Relaxed structures from a DFT study of Fe on Ti's site in SrTiO3 (Pm-3m)

They can include metastable forms and reference structures, such as a clean host or a free molecule. Learned potentials proposed many of the starting structures, and made any amorphous part.

A periodic cell (FeO36Sr12Ti11, charge -2), relaxed in r2SCAN:
60
Lattice="3.9067 7.8133 3.9067 3.9067 3.9067 -7.8133 -3.9067 7.8133 -3.9067" pbc="T T T"
Sr 0.016 11.735 -11.702
Sr 3.929 7.789 -7.789
O 1.956 9.76 -7.807
Sr 0.021 11.735 -7.845
O 1.947 13.669 -7.801
O -0.005 5.865 -5.859
Ti 2.028 5.865 -5.852
O 3.893 5.855 -5.858
O 1.945 7.819 -5.859
O 5.861 7.828 -5.857
Ti 5.865 9.704 -5.852
O 0.005 9.768 -5.868
Ti 1.957 9.766 -5.864
O 3.899 9.773 -5.864
O 1.946 11.714 -5.853
Ti 1.943 13.668 -5.935
O 3.906 13.67 -5.862
Ti 5.858 13.673 -5.86
O 1.951 15.626 -5.851
O 5.854 15.62 -5.862
O 3.901 17.577 -5.86
Ti -1.947 9.771 -5.786
O 1.946 5.864 -3.9
Sr -0.03 7.83 -3.882
Sr 3.938 7.796 -3.932
O -1.947 9.766 -3.919
O 1.96 9.76 -3.913
O 5.861 9.774 -3.9
Sr -0.021 11.704 -3.872
Sr 3.915 11.719 -3.911
O 1.957 13.669 -3.905
O 5.853 13.676 -3.908
Sr 3.905 15.626 -3.916
O -0.002 1.957 -1.954
O 1.96 3.913 -1.961
Ti -1.959 5.924 -1.96
O 0.007 5.85 -1.953
O -1.958 7.801 -1.959
O 1.96 7.807 -1.956
Fe -1.954 9.769 -1.953
O 0.013 9.767 -1.955
Ti 1.877 9.761 -1.963
O 3.91 9.759 -1.954
O 1.968 11.718 -1.956
O 0.004 13.678 -1.953
Ti 1.974 13.672 -1.978
O 1.955 15.626 -1.96
Ti 1.948 5.859 -1.948
O 3.9 5.858 -1.945
Ti 5.837 9.765 -1.93
O 5.846 11.721 -1.948
O 1.948 5.864 -0.006
Sr -0.024 7.833 -0.024
Sr 3.906 7.812 0.01
O 1.957 9.764 0
O 5.858 9.769 -0.003
Sr -0.024 11.705 -0.023
Sr 3.898 11.715 0.002
O 1.952 13.666 -0.007
O 1.957 7.819 1.952

A periodic cell (FeO36Sr12Ti11, charge -2, atomic moments summing to 2 μB), relaxed in r2SCAN:
60
Lattice="3.9067 7.8133 3.9067 3.9067 3.9067 -7.8133 -3.9067 7.8133 -3.9067" pbc="T T T"
O -0.007 9.782 -9.764
Ti 1.941 9.828 -9.777
O 1.952 15.621 -9.763
Sr 3.912 3.925 -7.799
Sr 3.914 7.79 -7.795
O -1.95 9.764 -7.805
O 1.943 9.77 -7.809
Sr 0.006 11.739 -7.835
O 1.943 13.668 -7.795
O -0.025 5.886 -5.861
Ti 1.975 5.862 -5.854
O 3.814 5.86 -5.866
O 1.921 7.825 -5.858
Ti 1.964 9.764 -5.87
O 3.907 9.761 -5.88
Ti 1.946 13.668 -5.913
O 3.905 13.661 -5.888
O 1.964 15.626 -5.853
O 5.849 15.622 -5.86
Ti -1.949 9.77 -5.808
O 0.004 9.777 -5.847
O 1.95 11.713 -5.846
Sr -0.007 3.908 -3.9
O 1.915 5.861 -3.897
Sr -0.018 7.838 -3.888
Sr 3.924 7.787 -3.926
O -1.944 9.771 -3.925
O 1.991 9.764 -3.916
O 5.864 9.768 -3.903
Sr -0.007 11.7 -3.885
Sr 3.913 11.717 -3.914
O 1.949 13.675 -3.916
O 5.819 13.672 -3.913
Sr 3.903 15.632 -3.915
O 1.956 3.913 -1.968
O 3.901 5.849 -1.967
O -1.954 7.818 -1.958
O 1.984 7.801 -1.956
O 3.93 9.741 -1.953
Fe -1.954 9.766 -1.953
Ti 1.93 9.762 -1.96
O 1.997 11.723 -1.958
O 0.005 13.657 -1.957
Ti 1.969 13.672 -1.976
O 1.942 15.626 -1.961
O 0 1.965 -1.927
O -0.001 5.864 -1.935
Ti 1.941 5.86 -1.944
O 0.092 9.766 -1.948
Ti 5.843 9.766 -1.932
O 5.816 11.716 -1.949
O 1.963 5.856 -0.005
Sr -0.01 7.834 -0.019
Sr 3.909 7.806 0.008
O 1.993 9.766 0.006
Sr -0.008 11.701 -0.016
O 1.948 13.671 -0.004
Ti 1.964 5.798 1.963
O 1.962 7.817 1.952
Ti 1.952 9.766 1.953

A periodic cell (FeO36Sr12Ti11, charge -2, atomic moments summing to 4 μB), relaxed in r2SCAN:
60
Lattice="3.9067 7.8133 3.9067 3.9067 3.9067 -7.8133 -3.9067 7.8133 -3.9067" pbc="T T T"
Sr 3.926 7.796 -7.792
O 1.958 9.748 -7.805
Sr 0.007 11.729 -7.827
O 1.935 13.666 -7.761
O -0.011 5.874 -5.858
Ti 1.98 5.86 -5.854
O 3.855 5.859 -5.851
O 5.857 7.877 -5.855
O 0.005 9.767 -5.876
Ti 1.956 9.767 -5.868
O 3.899 9.791 -5.869
Ti 1.947 13.671 -5.891
O 3.903 13.663 -5.861
O 1.952 15.627 -5.85
O 5.853 15.608 -5.859
O 3.899 17.566 -5.858
O 1.943 7.818 -5.848
Ti -1.949 9.768 -5.83
O 1.935 11.713 -5.843
O -1.936 9.773 -3.959
O 1.934 5.868 -3.901
Sr -3.888 7.826 -3.888
Sr -0.013 7.823 -3.9
Sr 3.916 7.802 -3.914
O 1.972 9.757 -3.913
O 5.859 9.79 -3.901
Sr -0.009 11.71 -3.896
Sr 3.91 11.722 -3.907
O 1.952 13.667 -3.898
O 5.848 13.674 -3.904
Sr 3.906 15.623 -3.912
O 0.002 1.962 -1.952
O 1.97 3.913 -1.971
Ti -1.962 5.879 -1.962
O -1.951 7.749 -1.959
O 1.962 7.807 -1.966
Fe -1.954 9.766 -1.954
O 0.05 9.767 -1.963
Ti 1.925 9.764 -1.96
O 3.916 9.752 -1.956
O 1.972 11.719 -1.968
O 0.006 13.686 -1.956
Ti 1.968 13.674 -1.965
O 1.953 15.625 -1.964
O 0.006 5.835 -1.945
Ti 1.948 5.858 -1.946
O 3.9 5.859 -1.938
Ti 5.844 9.764 -1.942
O 5.84 11.72 -1.94
O 1.948 5.878 -0.009
Sr -0.02 7.829 -0.021
Sr 3.905 7.815 0.006
O 1.964 9.765 -0.003
O 5.86 9.772 -0.009
Sr -0.02 11.705 -0.019
Sr 3.902 11.716 -0.001
O 1.953 13.648 -0.006
Ti 1.96 5.839 1.961
O 1.96 7.831 1.952
Ti 1.952 9.766 1.953

A periodic cell (FeO36Sr12Ti11, atomic moments summing to 1.9 μB), relaxed in r2SCAN:
60
Lattice="3.9067 7.8133 3.9067 3.9067 3.9067 -7.8133 -3.9067 7.8133 -3.9067" pbc="T T T"
Sr 0.015 11.743 -11.693
O 1.951 7.824 -9.764
Ti 1.95 9.782 -9.765
O 1.964 13.676 -7.902
Sr 0.005 7.814 -7.812
Sr 3.922 7.79 -7.788
O 1.948 9.772 -7.813
Sr 0.027 11.742 -7.846
O 3.926 5.849 -5.874
O 0.012 5.859 -5.862
Ti 1.963 5.863 -5.858
O 1.957 7.816 -5.862
Ti -1.951 9.77 -5.862
Ti 1.953 9.77 -5.862
O 3.901 9.77 -5.857
O 1.952 11.731 -5.88
O 0.008 13.675 -5.884
Ti 1.949 13.669 -5.857
O 3.902 13.673 -5.875
Ti 5.858 13.671 -5.86
O 1.951 15.62 -5.882
O 3.899 17.58 -5.856
O -1.952 7.819 -5.841
O -0.008 9.763 -5.838
O 1.965 5.848 -3.908
O -1.957 5.865 -3.904
Sr -0.027 7.834 -3.876
Sr 3.931 7.79 -3.939
O 1.94 9.777 -3.906
O 5.863 9.76 -3.91
Sr -0.03 11.696 -3.876
Sr 3.908 11.715 -3.906
O 1.957 13.688 -3.923
O 5.852 13.669 -3.909
O 1.948 17.565 -3.892
O -1.964 9.764 -3.82
O 0.005 5.856 -1.957
Ti 1.951 5.855 -1.95
O -1.95 7.842 -1.95
O 1.949 7.81 -1.952
Fe -1.954 9.766 -1.954
Ti 1.941 9.762 -1.954
O 3.894 9.766 -1.953
Ti 5.856 9.762 -1.962
O -1.957 11.691 -1.956
O 1.959 11.73 -1.956
O 5.852 11.709 -1.952
O 0.007 13.672 -1.959
O 0.003 1.953 -1.939
O 1.953 3.895 -1.934
O -0.02 9.776 -1.941
Ti 1.955 13.677 -1.944
O 1.958 5.854 -0.001
Sr -0.017 7.835 -0.024
Sr 3.899 7.811 -0.002
O 1.961 9.771 0.002
Sr -0.016 11.694 -0.025
Sr 3.901 11.723 -0.001
Ti 1.954 5.841 1.952
O 1.955 7.803 1.951

A periodic cell (FeO36Sr12Ti11, atomic moments summing to 3.9 μB), relaxed in r2SCAN:
60
Lattice="3.9067 7.8133 3.9067 3.9067 3.9067 -7.8133 -3.9067 7.8133 -3.9067" pbc="T T T"
Ti 1.958 9.767 -9.757
O 1.947 13.68 -7.9
O 1.954 5.851 -7.798
Sr 0.011 7.813 -7.818
O 1.946 9.714 -7.8
Sr 0.023 11.743 -7.834
Sr 3.891 11.736 -7.827
Sr 3.889 15.603 -7.828
O 3.972 5.847 -5.86
Ti 1.941 5.86 -5.854
O 5.852 7.905 -5.865
Ti -1.948 9.765 -5.882
Ti 1.954 9.766 -5.86
O 3.895 9.822 -5.856
O 1.918 11.736 -5.903
O 3.889 13.676 -5.881
Ti 5.859 13.673 -5.86
O 1.924 15.629 -5.905
O 5.861 15.595 -5.855
O 3.893 17.533 -5.851
O 1.987 3.902 -5.826
O -1.925 7.81 -5.816
O 1.994 7.799 -5.829
O 0.002 9.74 -5.84
Ti 1.946 13.673 -5.838
O 1.965 5.835 -3.903
Sr -3.892 7.835 -3.892
Sr -0.021 7.834 -3.884
Sr 3.924 7.791 -3.929
O 1.94 9.791 -3.912
O 5.859 9.819 -3.896
Sr -0.025 11.696 -3.887
Sr 3.913 11.719 -3.914
O 1.958 13.7 -3.932
O 1.948 17.551 -3.882
O -1.948 9.759 -3.821
O 0.011 5.804 -1.959
Ti 1.95 5.859 -1.953
O 3.904 5.886 -1.974
O -1.945 7.72 -1.95
O 1.912 7.827 -1.986
Fe -1.954 9.765 -1.953
O -0.065 9.779 -1.954
Ti 1.963 9.766 -1.959
O 3.888 9.786 -1.954
Ti 5.876 9.766 -1.978
O 1.92 11.724 -1.989
O 0.012 13.72 -1.963
O 3.925 13.652 -1.953
O 0.016 1.949 -1.933
O 1.988 3.89 -1.912
Ti 1.934 13.672 -1.929
Sr 0.014 3.888 0.014
O 1.96 5.912 -0.014
Sr 3.892 7.813 0.004
O 1.952 9.774 -0.016
Sr 3.899 11.72 0.006
O 1.953 13.619 -0.011
Ti 1.945 5.858 1.943
O 1.953 7.844 1.947

A periodic cell (FeO36Sr12Ti11, charge +2), relaxed in r2SCAN:
60
Lattice="3.9067 7.8133 3.9067 3.9067 3.9067 -7.8133 -3.9067 7.8133 -3.9067" pbc="T T T"
Sr 0.022 11.74 -11.694
O 1.952 7.834 -9.766
Ti 1.951 9.72 -9.764
O 0.011 9.8 -9.763
Fe 1.948 13.675 -9.764
O 1.959 13.677 -7.901
O 1.957 5.857 -7.816
Sr -0.002 7.816 -7.807
O -1.953 9.756 -7.802
O 1.943 9.796 -7.819
Sr 0.008 11.742 -7.826
Sr 3.878 11.737 -7.837
Sr 3.881 15.604 -7.836
O 0.009 5.854 -5.859
Ti 1.92 5.86 -5.86
O 3.982 5.859 -5.862
O 1.965 7.809 -5.873
O 3.913 9.74 -5.853
Ti -1.953 9.765 -5.89
Ti 1.955 9.765 -5.861
O 1.966 11.724 -5.877
O 3.909 13.671 -5.876
Ti 5.859 13.669 -5.859
O 1.978 15.629 -5.88
O -0.011 9.754 -5.835
Ti 1.951 13.672 -5.82
Sr 0.002 3.908 -3.909
O 1.974 5.849 -3.919
O -1.952 5.891 -3.897
Sr -0.015 7.838 -3.892
Sr 3.915 7.791 -3.916
O 5.857 9.736 -3.919
O 1.933 9.779 -3.897
Sr -0.014 11.695 -3.893
Sr 3.901 11.713 -3.901
O 1.951 13.679 -3.92
O -1.958 9.766 -3.828
O -0.005 5.889 -1.962
Ti 1.949 5.859 -1.953
O 3.92 5.87 -1.983
O -1.946 7.925 -1.952
O -0.071 9.77 -1.951
Ti 1.974 9.766 -1.953
O 3.897 9.773 -1.955
Ti 5.868 9.766 -1.967
O -1.958 11.616 -1.959
O 5.872 11.715 -1.973
O -0.01 13.64 -1.957
O -0.003 1.953 -1.94
O 1.942 3.901 -1.945
O 1.944 7.816 -1.945
O 1.943 11.724 -1.935
Ti 1.939 13.672 -1.933
O 1.931 15.621 -1.94
Sr 0.025 3.883 0.025
O 1.964 5.832 0.002
Sr 3.905 7.81 -0.005
O 1.948 9.765 0.004
Ti 1.952 5.898 1.952
O 1.954 7.794 1.952

A periodic cell (FeO36Sr12Ti11, charge +2, atomic moments summing to 3.7 μB), relaxed in r2SCAN:
60
Lattice="3.9067 7.8133 3.9067 3.9067 3.9067 -7.8133 -3.9067 7.8133 -3.9067" pbc="T T T"
Sr 0.021 11.747 -11.695
Ti 1.956 9.732 -9.758
O 0.005 9.792 -9.767
Fe 1.951 13.672 -9.766
O 1.952 13.679 -7.899
O 1.96 5.858 -7.816
Sr -0.001 7.813 -7.808
Sr 3.929 7.79 -7.788
O -1.954 9.757 -7.8
O 1.946 9.79 -7.819
Sr 0.014 11.744 -7.825
Sr 3.882 11.74 -7.837
Sr 3.881 15.597 -7.836
O 1.966 3.904 -5.869
O 0.013 5.853 -5.861
Ti 1.92 5.861 -5.858
O 3.986 5.853 -5.861
O 1.971 7.808 -5.872
O 3.911 9.745 -5.856
Ti -1.952 9.767 -5.889
Ti 1.952 9.766 -5.858
Ti 5.852 9.794 -5.866
O 1.962 11.726 -5.881
O 3.908 13.673 -5.873
Ti 5.858 13.67 -5.86
O 1.962 15.628 -5.878
O -1.962 7.811 -5.846
O -0.006 9.759 -5.844
Ti 1.949 13.671 -5.824
Sr 0.003 3.904 -3.906
O -1.954 5.884 -3.902
O 1.968 5.853 -3.914
Sr -0.013 7.838 -3.888
Sr 3.915 7.789 -3.923
O 5.86 9.742 -3.913
O 1.939 9.774 -3.902
Sr -0.018 11.695 -3.894
Sr 3.9 11.717 -3.905
O 1.953 13.681 -3.922
O -1.951 9.761 -3.828
O -1.954 3.928 -1.953
O -0.005 5.881 -1.96
Ti 1.951 5.859 -1.954
O 3.913 5.867 -1.972
O -0.074 9.774 -1.956
Ti 1.977 9.765 -1.954
O 3.894 9.773 -1.954
Ti 5.877 9.767 -1.975
O -1.959 11.631 -1.96
O -0.005 13.648 -1.954
O -0.002 1.953 -1.942
O 1.945 3.9 -1.937
O 1.938 7.818 -1.944
O -1.946 7.905 -1.95
O 1.943 11.723 -1.947
Ti 1.929 13.673 -1.927
O 1.961 5.835 0.004
Sr 3.903 7.814 -0.005
O 1.946 9.768 0.002
O 1.954 7.791 1.952

A periodic cell (FeO36Sr12Ti11, charge -3, atomic moments summing to 3.1 μB), relaxed in r2SCAN:
60
Lattice="3.9067 7.8133 3.9067 3.9067 3.9067 -7.8133 -3.9067 7.8133 -3.9067" pbc="T T T"
Sr 0.017 11.737 -11.697
Ti 1.951 9.783 -9.766
Sr 3.925 7.789 -7.793
O 1.959 9.757 -7.809
Sr 0.009 11.726 -7.833
O 1.944 13.657 -7.755
O 3.848 5.857 -5.857
O 1.94 7.819 -5.856
O 5.86 7.868 -5.853
O 0.005 9.767 -5.879
Ti 1.957 9.764 -5.862
O 3.903 9.789 -5.866
Ti 1.941 13.668 -5.892
O 3.909 13.67 -5.856
O 3.899 17.562 -5.858
Ti 1.985 5.862 -5.848
Ti -1.944 9.77 -5.829
O 1.937 11.712 -5.841
O 1.948 15.625 -5.849
O -1.945 9.782 -3.965
O 1.934 5.871 -3.902
Sr -0.026 7.831 -3.885
Sr 3.931 7.794 -3.928
O 1.971 9.754 -3.913
O 5.863 9.779 -3.899
Sr -0.01 11.712 -3.888
Sr 3.913 11.726 -3.908
O 1.955 13.661 -3.893
O 5.845 13.681 -3.909
Sr 3.903 15.62 -3.913
O 1.969 3.913 -1.972
Ti 1.948 5.861 -1.952
O -1.956 7.758 -1.962
O 1.965 7.807 -1.958
Fe -1.954 9.766 -1.954
O 0.057 9.769 -1.957
Ti 1.921 9.763 -1.966
O 3.921 9.755 -1.958
O 1.973 11.719 -1.958
O 0.006 13.691 -1.955
Ti 1.964 13.673 -1.965
O 1.958 15.627 -1.965
O 0.002 5.836 -1.948
O 3.9 5.859 -1.935
Ti 5.847 9.765 -1.942
O 5.839 11.72 -1.949
O 3.891 13.683 -1.949
O 1.946 5.868 -0.005
Sr -0.021 7.835 -0.021
Sr 3.909 7.819 0.007
O 1.966 9.758 0.002
O 5.858 9.778 -0.015
Sr -0.02 11.702 -0.025
Sr 3.9 11.712 0.001
O 1.949 13.66 -0.008
O 3.903 9.769 1.949
O 1.948 11.706 1.948
Ti 1.954 5.842 1.952
O 1.956 7.827 1.957
Ti 1.952 9.767 1.953

A periodic cell (FeO36Sr12Ti11, charge -3, atomic moments summing to 0.9 μB), relaxed in r2SCAN:
60
Lattice="3.9067 7.8133 3.9067 3.9067 3.9067 -7.8133 -3.9067 7.8133 -3.9067" pbc="T T T"
Sr 0.017 11.735 -11.699
Ti 1.938 9.821 -9.771
Fe 1.947 13.672 -9.767
Sr 0.024 11.737 -7.851
Sr 3.926 7.787 -7.79
O 1.956 9.763 -7.818
Sr 3.874 11.747 -7.839
O 1.939 13.67 -7.804
Sr 3.875 15.605 -7.836
O -0.012 5.871 -5.856
O 3.89 5.853 -5.863
O 1.947 7.818 -5.863
O 5.852 7.826 -5.854
O -0.002 9.76 -5.873
Ti 1.95 9.762 -5.856
O 3.896 9.781 -5.86
O 1.932 11.719 -5.86
Ti 1.938 13.665 -5.925
O 3.903 13.662 -5.86
Ti 5.852 13.672 -5.861
O 1.946 15.626 -5.863
O 5.843 15.623 -5.861
O 3.891 17.576 -5.856
Ti 2.021 5.865 -5.849
Ti -1.952 9.772 -5.796
O 1.944 5.859 -3.901
Sr -0.045 7.831 -3.879
Sr 3.938 7.793 -3.936
O -1.954 9.768 -3.917
O 1.951 9.767 -3.914
O 5.855 9.775 -3.906
Sr -0.038 11.697 -3.871
Sr 3.913 11.724 -3.906
O 1.95 13.677 -3.909
O 5.845 13.67 -3.916
Sr 3.904 15.621 -3.914
O 1.96 3.906 -1.955
O -0.005 5.843 -1.954
Ti 1.941 5.862 -1.959
O -1.958 7.797 -1.96
O 1.946 7.807 -1.952
O 0.004 9.772 -1.953
Ti 1.875 9.758 -1.965
O 3.901 9.754 -1.958
O 1.96 11.725 -1.958
O -0.001 13.674 -1.958
Ti 1.972 13.67 -1.98
O 1.941 15.626 -1.951
O 3.894 5.865 -1.94
Ti 5.829 9.768 -1.928
O 5.836 11.713 -1.95
O 1.936 5.86 0.003
Sr 3.894 7.815 0.009
O 1.954 9.768 0.008
O 5.847 9.76 0.002
Sr 3.888 11.717 -0.003
O 1.939 13.663 -0.001
Ti 1.955 5.802 1.954
O 1.956 7.813 1.955
O 3.896 9.776 1.953

A periodic cell (FeO36Sr12Ti11, charge -1, atomic moments summing to 4.9 μB), relaxed in r2SCAN:
60
Lattice="3.9067 7.8133 3.9067 3.9067 3.9067 -7.8133 -3.9067 7.8133 -3.9067" pbc="T T T"
Sr 0.009 11.731 -11.707
Sr 3.916 7.8 -7.799
O 1.967 9.757 -7.811
Sr 0.011 11.731 -7.827
O 1.946 13.667 -7.774
O -0.005 5.868 -5.853
Ti 1.972 5.862 -5.856
O 3.868 5.853 -5.864
O 1.951 7.816 -5.856
O 5.853 7.853 -5.856
O 0.004 9.76 -5.882
Ti 1.955 9.767 -5.865
O 3.902 9.787 -5.853
Ti 5.863 9.752 -5.854
Ti 1.948 13.67 -5.881
O 3.904 13.667 -5.856
O 1.955 15.627 -5.852
O 5.853 15.616 -5.859
O 3.903 17.572 -5.853
Ti -1.95 9.768 -5.839
O 1.939 11.715 -5.846
O 1.95 5.866 -3.903
Sr -0.016 7.824 -3.895
Sr 3.921 7.802 -3.918
O -1.947 9.772 -3.947
O 1.956 9.759 -3.911
O 5.868 9.78 -3.903
Sr -0.012 11.707 -3.895
Sr 3.911 11.72 -3.908
O 1.959 13.669 -3.898
O 5.85 13.672 -3.906
Sr 3.907 15.625 -3.907
O 0.001 1.959 -1.958
O 1.967 3.91 -1.969
O 0.004 5.839 -1.961
Ti -1.958 5.873 -1.96
O -1.948 7.772 -1.959
O 1.954 7.809 -1.958
Fe -1.954 9.766 -1.954
O 0.037 9.772 -1.95
Ti 1.933 9.764 -1.958
O 3.911 9.757 -1.961
O 1.967 11.719 -1.959
O 0.002 13.68 -1.961
Ti 1.961 13.673 -1.966
O 1.951 15.625 -1.962
Ti 1.949 5.859 -1.95
O 3.901 5.866 -1.932
Ti 5.851 9.766 -1.942
O 5.845 11.719 -1.948
O 1.939 5.869 -0.003
Sr -0.011 7.824 -0.015
Sr 3.905 7.813 0.001
O 1.962 9.767 -0.001
O 5.853 9.77 -0.009
Sr -0.012 11.707 -0.014
Sr 3.901 11.719 0
O 1.944 13.658 -0.004
O 1.959 7.823 1.952
Ti 1.952 9.766 1.953

A periodic cell (FeO36Sr12Ti11, charge +1, atomic moments summing to 2.8 μB), relaxed in r2SCAN:
60
Lattice="3.9067 7.8133 3.9067 3.9067 3.9067 -7.8133 -3.9067 7.8133 -3.9067" pbc="T T T"
O 1.953 7.829 -9.763
Ti 1.958 9.736 -9.757
O 0.006 9.79 -9.763
O 1.95 13.679 -7.902
Sr 0.001 7.815 -7.81
O 1.943 9.784 -7.815
Sr 0.022 11.742 -7.828
Sr 3.883 11.733 -7.831
Sr 3.884 15.602 -7.831
O 1.966 3.904 -5.865
Ti 1.923 5.864 -5.857
O 3.975 5.852 -5.863
O 1.968 7.806 -5.869
O 3.91 9.745 -5.854
Ti -1.951 9.77 -5.9
Ti 1.952 9.766 -5.859
O 1.961 11.727 -5.879
O 3.906 13.674 -5.88
Ti 5.858 13.671 -5.86
O 1.962 15.627 -5.881
O -1.963 7.812 -5.841
O -0.007 9.756 -5.839
Ti 1.948 13.668 -5.819
Sr 0.001 3.909 -3.906
O 1.968 5.849 -3.913
O -1.955 5.875 -3.901
Sr -3.886 7.835 -3.888
Sr -0.018 7.833 -3.887
Sr 3.921 7.791 -3.927
O 1.938 9.777 -3.902
O 5.86 9.751 -3.913
Sr -0.024 11.696 -3.893
Sr 3.902 11.716 -3.908
O 1.957 13.687 -3.92
O 5.86 13.669 -3.909
O 1.949 17.565 -3.894
O -1.951 9.76 -3.819
O -0.005 5.881 -1.961
Ti 1.951 5.859 -1.955
O 3.913 5.87 -1.975
Fe -1.954 9.766 -1.953
O -0.068 9.774 -1.952
Ti 1.98 9.762 -1.956
O 3.899 9.777 -1.954
Ti 5.879 9.766 -1.98
O -1.959 11.638 -1.958
O -0.007 13.65 -1.958
O 3.914 13.662 -1.954
O 0 1.952 -1.934
O 1.944 3.898 -1.936
O 1.939 7.819 -1.946
O -1.948 7.896 -1.949
O 1.94 11.722 -1.949
Ti 1.932 13.673 -1.925
Sr 0.022 3.891 0.018
O 1.963 5.843 0.001
Sr 3.903 7.81 -0.003
O 1.953 9.77 0.001
Ti 1.945 5.886 1.943
O 1.954 7.797 1.95

A periodic cell (FeO36Sr12Ti11, charge -2, atomic moments summing to 4 μB), relaxed in r2SCAN:
60
Lattice="3.9067 7.8133 3.9067 3.9067 3.9067 -7.8133 -3.9067 7.8133 -3.9067" pbc="T T T"
Sr 0.016 11.717 -11.691
O -0.001 9.896 -9.796
Fe 1.946 13.662 -9.76
O 1.922 9.891 -7.793
Sr 0.023 11.705 -7.825
Sr 3.887 11.725 -7.827
O 2.002 13.498 -7.727
O 2.115 7.811 -5.985
O 2.106 15.616 -5.989
O -0.007 6.016 -5.888
Ti 1.96 9.765 -5.861
O 3.9 9.951 -5.899
Ti 1.952 13.652 -5.881
Ti 5.86 13.661 -5.858
O 3.856 5.683 -5.784
Ti 1.979 5.847 -5.85
O 0.012 9.597 -5.823
Ti 5.856 9.736 -5.844
Ti -1.952 9.761 -5.821
O 3.911 13.505 -5.787
O 5.695 7.882 -5.701
O 1.783 11.701 -5.672
O 5.712 15.591 -5.705
O -1.988 9.922 -3.966
O 1.887 6.015 -3.893
Sr -0.006 7.819 -3.902
Sr 3.909 7.783 -3.899
O 2.019 9.593 -3.901
O 5.83 9.927 -3.891
Sr -0.022 11.71 -3.882
Sr 3.918 11.712 -3.911
O 5.917 13.522 -3.89
O 1.915 13.813 -3.877
Sr 3.902 15.615 -3.903
O 2.001 17.423 -3.914
O 2.127 3.909 -2.119
O -1.787 7.719 -2.104
O 2.131 11.709 -2.097
O 0.005 2.104 -2.006
Ti -1.953 5.868 -1.964
O 3.902 6.008 -1.972
Ti 1.923 9.756 -1.959
O 0.059 9.924 -2
Ti 1.962 13.662 -1.959
O 0.011 5.658 -1.895
Ti 1.95 5.84 -1.946
O 3.923 9.59 -1.906
Ti 5.848 9.752 -1.933
O 0.006 13.515 -1.906
O 1.806 7.802 -1.81
O 5.692 11.713 -1.799
O 1.806 15.614 -1.804
Sr 0.021 3.884 0.018
O 1.994 5.722 -0.004
Sr 3.912 7.799 0.008
O 1.916 9.899 0.006
Sr -0.013 11.692 -0.016
Sr 3.898 11.702 0.007
O 1.993 13.479 0.001
O 2.119 7.827 1.825

A periodic cell (FeO36Sr12Ti11, charge -2), relaxed in r2SCAN:
60
Lattice="3.9067 7.8133 3.9067 3.9067 3.9067 -7.8133 -3.9067 7.8133 -3.9067" pbc="T T T"
Sr 0.019 11.721 -11.692
O -0.005 9.874 -9.794
Fe 1.957 13.662 -9.758
Sr 3.932 7.779 -7.781
O 1.925 9.867 -7.797
Sr 0.03 11.719 -7.843
Sr 3.886 11.731 -7.83
O 1.974 13.563 -7.79
Sr 3.893 15.603 -7.826
O 2.073 7.809 -5.974
O 2.089 15.614 -5.961
O -0.006 5.985 -5.881
Ti 1.957 9.751 -5.862
O 3.903 9.893 -5.89
Ti 1.948 13.649 -5.929
Ti 5.861 13.663 -5.854
O 3.893 5.746 -5.822
Ti 2.03 5.846 -5.843
O 5.763 7.821 -5.754
O 0.008 9.621 -5.826
Ti 5.866 9.696 -5.838
Ti -1.946 9.768 -5.776
O 3.909 13.517 -5.823
O 1.827 3.898 -5.725
O 1.812 11.703 -5.727
O 5.729 15.605 -5.731
O 1.915 5.98 -3.89
Sr -0.029 7.82 -3.878
Sr 3.938 7.783 -3.92
O 1.996 9.625 -3.905
O -1.969 9.855 -3.913
O 5.828 9.881 -3.895
Sr -0.026 11.697 -3.864
Sr 3.919 11.708 -3.903
O 5.887 13.534 -3.898
O 1.923 13.783 -3.895
Sr 3.905 15.613 -3.906
O 1.989 17.45 -3.901
O 2.1 3.904 -2.07
O 2.085 11.708 -2.071
O 0.003 2.088 -1.973
Ti -1.958 5.908 -1.963
O 3.904 5.984 -1.971
O -1.85 7.782 -2.042
Ti 1.882 9.757 -1.957
O 0.021 9.859 -1.975
Ti 1.978 13.671 -1.978
O 0.008 5.711 -1.906
Ti 1.952 5.853 -1.938
O 3.919 9.619 -1.916
Ti 5.839 9.744 -1.915
O 0.01 13.545 -1.909
O 1.839 7.798 -1.822
O 1.824 15.618 -1.836
O 1.987 5.738 0
Sr 3.912 7.804 0.013
O 1.932 9.884 0.009
Sr 3.898 11.709 0.009
O 1.992 13.537 0.004
O 2.092 7.813 1.842

A periodic cell (FeO36Sr12Ti11, charge -2, atomic moments summing to 2 μB), relaxed in r2SCAN:
60
Lattice="3.9067 7.8133 3.9067 3.9067 3.9067 -7.8133 -3.9067 7.8133 -3.9067" pbc="T T T"
Sr 0.017 11.728 -11.694
O -0.002 9.876 -9.792
Fe 1.956 13.662 -9.758
Sr 3.92 7.781 -7.797
O 1.941 9.9 -7.801
Sr 0.028 11.721 -7.827
Sr 3.898 11.729 -7.816
Sr 3.893 15.596 -7.826
O 1.986 13.495 -7.698
O 2.087 7.808 -5.992
O 2.083 15.618 -5.975
O 0.01 5.978 -5.877
O 0.015 9.612 -5.857
Ti 1.962 9.76 -5.862
O 3.905 9.904 -5.875
Ti 1.949 13.65 -5.875
Ti 5.861 13.662 -5.854
O 3.898 5.725 -5.813
Ti 2.008 5.851 -5.844
Ti 5.866 9.702 -5.84
Ti -1.947 9.765 -5.829
O 3.913 13.523 -5.783
O 1.828 3.897 -5.707
O 5.745 7.824 -5.718
O 1.808 11.693 -5.665
O 5.732 15.603 -5.72
O -1.98 9.924 -4.005
O 1.93 6.015 -3.893
Sr -0.014 7.83 -3.897
Sr 3.924 7.773 -3.903
O 1.982 9.59 -3.903
O 5.833 9.899 -3.893
Sr -0.026 11.696 -3.878
Sr 3.921 11.703 -3.894
O 5.914 13.528 -3.893
O 1.927 13.803 -3.871
Sr 3.909 15.613 -3.904
O 1.986 17.43 -3.925
O 2.104 3.913 -2.131
O -1.835 7.78 -2.08
O 2.085 11.708 -2.09
O 0 2.083 -2.014
Ti -1.957 5.902 -1.961
Ti 1.903 9.752 -1.957
O 0.015 9.88 -1.983
Ti 1.972 13.668 -1.96
O 0.007 5.701 -1.92
Ti 1.947 5.843 -1.94
O 3.898 5.993 -1.939
O 3.903 9.627 -1.919
Ti 5.844 9.747 -1.933
O 0.008 13.542 -1.912
O 1.827 7.798 -1.804
O 1.829 15.614 -1.821
O 1.971 5.706 0.004
Sr 3.908 7.804 0.011
O 1.906 9.891 0.004
Sr 3.896 11.714 0
O 1.987 13.519 0.003
O 2.088 7.816 1.831
